Relaxed structures: CoNi2Cu

In CoNi2Cu, every Cu atom was replaced by Ru or Pd. Each began in the structure of CoNi2Cu, and the atoms and the lattice relaxed within its symmetry.

CoNi2Pd (P3m1), held on the lattice of CoNi2Cu, spin-polarized, relaxed in PBEsol (VASP):
{"group": "P3m1", "cell": {"a": 2.457, "c": 8.125}, "sites": [["Co", "1b", "1/3", "2/3", 0.6105], ["Ni", "1b", "1/3", "2/3", 0.1389], ["Ni", "1c", "2/3", "1/3", 0.377], ["Pd", "1c", "2/3", "1/3", 0.8737]]}
